Relaxed structures: Ba3HfTi2O9

Biaxial strain was applied to Ba3HfTi2O9 in the (001) plane. Positive strain is tensile. The atoms and the rest of the lattice relaxed, so that the only stress is the imposed one.

Ba3HfTi2O9 (Pmm2), -0.8% biaxial strain in the (001) plane, relaxed in r2SCAN (VASP):
{"group": "Pmm2", "cell": {"a": 4.028, "b": 11.977, "c": 4.161}, "sites": [["Ba", "1d", 0.5, 0.5, 0.4122], ["Ba", "2h", 0.5, 0.1735, 0.4196], ["Hf", "1a", 0, 0, 0.9263], ["O", "1a", 0, 0, 0.4293], ["O", "1b", 0, 0.5, 0.9418], ["O", "1c", 0.5, 0, 0.9291], ["O", "2g", 0, 0.1746, 0.9372], ["O", "2g", 0, 0.3364, 0.4547], ["O", "2h", 0.5, 0.3363, 0.9338], ["Ti", "2g", 0, 0.3366, 0.8954]]}

Ba3HfTi2O9 (Pmm2), -0.8% biaxial strain in the (001) plane, relaxed in PBE (VASP):
{"group": "Pmm2", "cell": {"a": 4.053, "b": 12.034, "c": 4.215}, "sites": [["Ba", "1d", 0.5, 0.5, 0.4069], ["Ba", "2h", 0.5, 0.1736, 0.4162], ["Hf", "1a", 0, 0, 0.9248], ["O", "1a", 0, 0, 0.4301], ["O", "1b", 0, 0.5, 0.9451], ["O", "1c", 0.5, 0, 0.9314], ["O", "2g", 0, 0.1747, 0.9394], ["O", "2g", 0, 0.3366, 0.4591], ["O", "2h", 0.5, 0.3364, 0.935], ["Ti", "2g", 0, 0.3368, 0.8911]]}

Ba3HfTi2O9 (Pmm2), +0.8% biaxial strain in the (001) plane, relaxed in r2SCAN (VASP):
{"group": "Pmm2", "cell": {"a": 4.093, "b": 12.17, "c": 4.105}, "sites": [["Ba", "1d", 0.5, 0.5, 0.4146], ["Ba", "2h", 0.5, 0.1738, 0.4211], ["Hf", "1a", 0, 0, 0.9274], ["O", "1a", 0, 0, 0.4294], ["O", "1b", 0, 0.5, 0.939], ["O", "1c", 0.5, 0, 0.9293], ["O", "2g", 0, 0.1745, 0.9354], ["O", "2g", 0, 0.3365, 0.4515], ["O", "2h", 0.5, 0.3362, 0.9332], ["Ti", "2g", 0, 0.3365, 0.8989]]}

Ba3HfTi2O9 (Pmm2), +0.8% biaxial strain in the (001) plane, relaxed in PBE (VASP):
{"group": "Pmm2", "cell": {"a": 4.118, "b": 12.228, "c": 4.154}, "sites": [["Ba", "1d", 0.5, 0.5, 0.41], ["Ba", "2h", 0.5, 0.174, 0.4185], ["Hf", "1a", 0, 0, 0.9269], ["O", "1a", 0, 0, 0.4295], ["O", "1b", 0, 0.5, 0.942], ["O", "1c", 0.5, 0, 0.9298], ["O", "2g", 0, 0.1747, 0.9372], ["O", "2g", 0, 0.3366, 0.456], ["O", "2h", 0.5, 0.3363, 0.9345], ["Ti", "2g", 0, 0.3366, 0.8947]]}

Ba3HfTi2O9 (Pmm2), +1.6% biaxial strain in the (001) plane, relaxed in r2SCAN (VASP):
{"group": "Pmm2", "cell": {"a": 4.126, "b": 12.267, "c": 4.08}, "sites": [["Ba", "1d", 0.5, 0.5, 0.4156], ["Ba", "2h", 0.5, 0.174, 0.4216], ["Hf", "1a", 0, 0, 0.9276], ["O", "1a", 0, 0, 0.4296], ["O", "1b", 0, 0.5, 0.9379], ["O", "1c", 0.5, 0, 0.9295], ["O", "2g", 0, 0.1746, 0.9347], ["O", "2g", 0, 0.3365, 0.4502], ["O", "2h", 0.5, 0.3361, 0.933], ["Ti", "2g", 0, 0.3364, 0.9004]]}

Ba3HfTi2O9 (Pmm2), +1.6% biaxial strain in the (001) plane, relaxed in PBE (VASP):
{"group": "Pmm2", "cell": {"a": 4.151, "b": 12.325, "c": 4.128}, "sites": [["Ba", "1d", 0.5, 0.5, 0.4111], ["Ba", "2h", 0.5, 0.1742, 0.4191], ["Hf", "1a", 0, 0, 0.9273], ["O", "1a", 0, 0, 0.4295], ["O", "1b", 0, 0.5, 0.9409], ["O", "1c", 0.5, 0, 0.9298], ["O", "2g", 0, 0.1747, 0.9364], ["O", "2g", 0, 0.3366, 0.4547], ["O", "2h", 0.5, 0.3363, 0.9343], ["Ti", "2g", 0, 0.3365, 0.8962]]}

Ba3HfTi2O9 (Pmm2), +1.6% biaxial strain in the (001) plane, other dimensions held, relaxed in r2SCAN (VASP):
{"group": "Pmm2", "cell": {"a": 4.126, "b": 12.267, "c": 4.131}, "sites": [["Ba", "1d", 0.5, 0.5, 0.4127], ["Ba", "2h", 0.5, 0.1739, 0.42], ["Hf", "1a", 0, 0, 0.9273], ["O", "1a", 0, 0, 0.4293], ["O", "1b", 0, 0.5, 0.9395], ["O", "1c", 0.5, 0, 0.9293], ["O", "2g", 0, 0.1745, 0.9355], ["O", "2g", 0, 0.3365, 0.4549], ["O", "2h", 0.5, 0.3361, 0.9337], ["Ti", "2g", 0, 0.3364, 0.8968]]}

Ba3HfTi2O9 (Pmm2), +1.6% biaxial strain in the (001) plane, other dimensions held, relaxed in PBE (VASP):
{"group": "Pmm2", "cell": {"a": 4.151, "b": 12.325, "c": 4.183}, "sites": [["Ba", "1d", 0.5, 0.5, 0.4072], ["Ba", "2h", 0.5, 0.174, 0.4169], ["Hf", "1a", 0, 0, 0.9266], ["O", "1a", 0, 0, 0.4297], ["O", "1b", 0, 0.5, 0.9426], ["O", "1c", 0.5, 0, 0.9304], ["O", "2g", 0, 0.1746, 0.9374], ["O", "2g", 0, 0.3366, 0.4595], ["O", "2h", 0.5, 0.3362, 0.9352], ["Ti", "2g", 0, 0.3366, 0.8928]]}
